Computed properties of GaAl2InAs2PSb (Pm)

GaAl2InAs2PSb was modelled from GaAl3As3Sb (Amm2; itself made from AlAs by substitution) by replacing 33.3% of the As by P in an ordered pattern, then replacing 33.3% of the Al by In in an ordered pattern.

How was it computed?
We optimised the atoms and lattice with plane-wave r2SCAN in our DFT code, keeping the symmetry. For comparison we relaxed it with the hybrid HSE06 (our DFT code) and PBEsol (our DFT code).

Computing times, on virtual CPUs of a shared AMD EPYC server
Method | k-points | One run
r2SCAN (our DFT code) | 6×4×4 | 62 s on 1 CPU
r2SCAN (VASP) | 6×4×4 | not given
PBEsol (our DFT code) | 6×4×4 | 49 s on 1 CPU
r2SCAN+rVV10 (VASP) | 6×4×4 | not given
HSE06 (our DFT code) | 4×2×2 | 62 s on 1 CPU
M06-SX (VASP) | 4×2×2 | not given
One run is the wall time to compute the 8-atom cell from scratch, at fixed geometry with those k-points, plus any analysis of its bands, orbitals and charges, which differs between methods. Semilocal runs correct the energies, forces and stresses of HSE06 (our DFT code) and M06-SX (VASP) for a coarse k-mesh, and a single run's time leaves them out.

Spin-orbit coupling is left out of the properties listed below, though the crystal holds Sb. The formation energy's elemental references include orthorhombic P. The HSE06 k-mesh is coarse, which can put its gap about 0.1 eV off.

What does the calculation predict?
Property | r2SCAN | HSE06 | PBEsol
Band gap (eV) | 0.44 | 0.80 | 0.10
Formation energy (eV/atom) | −0.409 | −0.408 | −0.250
Volume per atom (Å³) | 25.12 | 25.13 | 24.92
Bulk modulus (GPa) | n/a | n/a | 63

In r2SCAN the gap is direct. The tight-binding model GFN1-xTB has no result, as it failed a test of convergence.

What is known of its stability?
At 0 K, r2SCAN finds no imaginary vibration at the zone centre.

Where are the atoms?
data_GaAl2InAs2PSb
_symmetry_space_group_name_H-M 'Pm'
_symmetry_Int_Tables_number 6
_cell_length_a 7.162
_cell_length_b 4.148
_cell_length_c 7.186
_cell_angle_alpha 90
_cell_angle_beta 109.72
_cell_angle_gamma 90
loop_
_atom_site_label
_atom_site_fract_x
_atom_site_fract_y
_atom_site_fract_z
In1 0.5164 0 0.9999
Al1 0.9837 0.5 0.0085
Al2 0.9958 0 0.4861
Ga1 0.5053 0.5 0.5063
P1 0.6336 0.5 0.864
As1 0.6299 0 0.3887
As2 0.1246 0.5 0.3758
Sb1 0.1108 0 0.8707